Relaxed structures: PdTe2

Films of PdTe2 with (111) faces were cut to different thicknesses. Each has the bulk's composition, and bare surfaces. The in-plane lattice was held at the bulk's, and all atoms relaxed.

The (111) surface of PdTe2 (Pa-3), 3.8 Å film, relaxed in PBEsol:
12
Lattice="9.3001 0 0 -4.6501 8.0541 0 0 0 15.8002" pbc="T T F"
Te 2.325 1.342 6.988
Te 6.975 1.342 6.988
Te 0 5.369 6.988
Te 4.65 5.369 6.988
Pd 0 2.685 7.9
Pd 4.65 2.685 7.9
Pd -2.325 6.712 7.9
Pd 2.325 6.712 7.9
Te 0 0 8.812
Te 4.65 0 8.812
Te -2.325 4.027 8.812
Te 2.325 4.027 8.812

The (111) surface of PdTe2 (Pa-3), 7.6 Å film, relaxed in PBEsol:
24
Lattice="9.3001 0 0 -4.6501 8.0541 0 0 0 19.5953" pbc="T T F"
Te 0.826 0.564 6.689
Te 6.074 4.461 6.689
Te 0.075 7.057 6.689
Te 6.975 1.342 7.374
Pd -2.325 6.712 7.873
Pd -0.013 2.62 8.105
Pd 4.713 2.706 8.105
Pd 2.275 6.756 8.105
Te 2.325 4.027 8.361
Te 3.508 0.649 9.142
Te -1.192 4.692 9.142
Te 4.659 6.74 9.142
Te -0.009 1.314 10.453
Te 5.842 3.362 10.453
Te 1.142 7.405 10.453
Te 2.325 4.027 11.234
Pd 2.375 1.298 11.49
Pd -0.063 5.348 11.49
Pd 4.663 5.435 11.49
Pd 6.975 1.342 11.723
Te -2.325 6.712 12.221
Te 4.575 0.997 12.906
Te -1.424 3.594 12.906
Te 3.824 7.49 12.906

The (111) surface of PdTe2 (Pa-3), 11.4 Å film, relaxed in PBEsol:
36
Lattice="9.3001 0 0 -4.6501 8.0541 0 0 0 23.3904" pbc="T T F"
Te 0.969 0.623 6.695
Te 5.951 4.555 6.695
Te 0.055 6.903 6.695
Te 6.975 1.342 7.326
Pd -2.325 6.712 7.99
Pd -0.006 2.629 8.081
Pd 4.701 2.707 8.081
Pd 2.28 6.745 8.081
Te 2.325 4.027 8.159
Te 3.436 0.722 9.255
Te -1.093 4.718 9.255
Te 4.632 6.642 9.255
Te -0.003 1.332 10.39
Te 5.823 3.358 10.39
Te 1.155 7.391 10.39
Te 2.325 4.027 11.107
Pd 2.325 1.342 11.695
Pd 6.975 1.342 11.695
Pd 0 5.369 11.695
Pd 4.65 5.369 11.695
Te -2.325 6.712 12.283
Te 4.653 1.353 13.001
Te -1.155 3.348 13.001
Te 3.477 7.381 13.001
Te 1.214 1.963 14.135
Te 4.668 4.097 14.135
Te 1.093 6.021 14.135
Te -2.325 6.712 15.231
Pd 4.656 0.056 15.31
Pd -2.28 3.994 15.31
Pd 4.599 8.032 15.31
Pd 2.325 4.027 15.4
Te 6.975 1.342 16.064
Te 3.681 2.062 16.695
Te -0.055 3.836 16.695
Te 3.349 6.184 16.695
